Crystal record: Cr2FeNi3 (P4/mmm)

This crystal was modelled from Mn2FeNi3 (P4/mmm; itself made from NiMn by substitution) by replacing Mn by Cr.

How was it computed?
We optimised the atoms and lattice with plane-wave PBEsol in VASP, keeping the symmetry. We then ran the hybrid HSE06 (our DFT code) on the result.

Computing times, on virtual CPUs of a shared AMD EPYC server
Method | k-points | One run
PBEsol (VASP) | 16×16×4 | not given
r2SCAN (GPAW) | 16×16×4 | 7.2 min on 8 CPUs
HSE06 (our DFT code) | 13×13×3 | not given
RPA@PBEsol (VASP) | n/a | not given
PBEsol+DMFT (w2dynamics) | 22×22×6 | not given
One run is the wall time to compute the 6-atom cell from scratch, at fixed geometry with those k-points, plus any analysis of its bands, orbitals and charges, which differs between methods. The RPA's time for a cell covers about twenty starts of its program, on the primitive cell and several k-meshes, which count as one run. DMFT's k-points and times are for primitive cells, which can have fewer atoms, and one run covers its bands and all the iterations of its loop.

The anisotropy is the energy with the spins across an axis, as a mean over such directions, less that with them along it. Here that axis is the crystal's main axis of symmetry. It is the spin-orbit part alone, with no dipolar or shape energy, for a perfectly ordered crystal at 0 K, from the magnetic force theorem on a finer k-mesh than the one listed (in the first method, 27×27×6). In tests on 17 metals, PBEsol gave the measured sign for 16, but came within a factor of two for only 10. HSE06 tends to make a metal's bands too wide and its moments too large, so a GGA is often nearer to measurement. Bulk Cr2FeNi3 was computed with parallel spins. At its relaxed geometry under PBEsol, the lower of two antiparallel starts ends within 15 meV per magnetic atom, so the true order is left open.

Where are the atoms?
{"space_group": "P4/mmm (No. 123)", "abc_angstrom": [2.417, 2.417, 10.943], "angles": [90, 90, 90], "sites": [["Cr", "2g", 0, 0, 0.3317], ["Fe", "1a", 0, 0, 0], ["Ni", "2h", 0.5, 0.5, 0.1659], ["Ni", "1d", 0.5, 0.5, 0.5]]}

What is known of its stability?
At 0 K, PBEsol in our DFT code finds no imaginary vibration at the zone centre. The RPA's numerical error is about 5 meV per atom in a crystal with a clear gap and 15 in one without (40 in a magnetic metal), or at times three times that, so it doesn't resolve smaller differences. Its formation energies count from magnetic elements whose own energies can be 0.1 to 0.2 eV per atom off. In RPA@PBEsol (VASP), at the PBEsol geometry and so with some strain energy, this crystal's formation energy from the elements is 0.031 eV/atom.

What does the calculation predict?
Method | Formation energy (eV/atom) | Spin moment per atom (μB) | Volume per atom (Å³) | Magnetocrystalline anisotropy (positive for an easy axis), in meV/atom
PBEsol | 0.014 | 0.58 | 10.65 | 0.026
HSE06 | n/a | 1.13 | n/a | n/a

It has no band gap in PBEsol, and the states at the Fermi level are mainly Cr d and Ni d. It has none in HSE06 either. r2SCAN in our DFT code has no result, as it relaxes the parent to another structure. The machine-learned potential PET-OMat-S has no result, as it relaxes the parent to another structure. Dynamical mean-field theory (PBEsol+DMFT in w2dynamics; U = 4.5 eV and J = 0.7 eV on Cr d; U = 6.6 eV and J = 0.82 eV on Fe d; U = 8.5 eV and J = 0.93 eV on Ni d) describes the paramagnet at 600 K. Such results depend on U and J. The paramagnet is a bad metal, in which d electrons of Fe scatter too strongly to form quasiparticles, so it has no mass enhancement. It has unscreened d moments of up to 2.0 μB.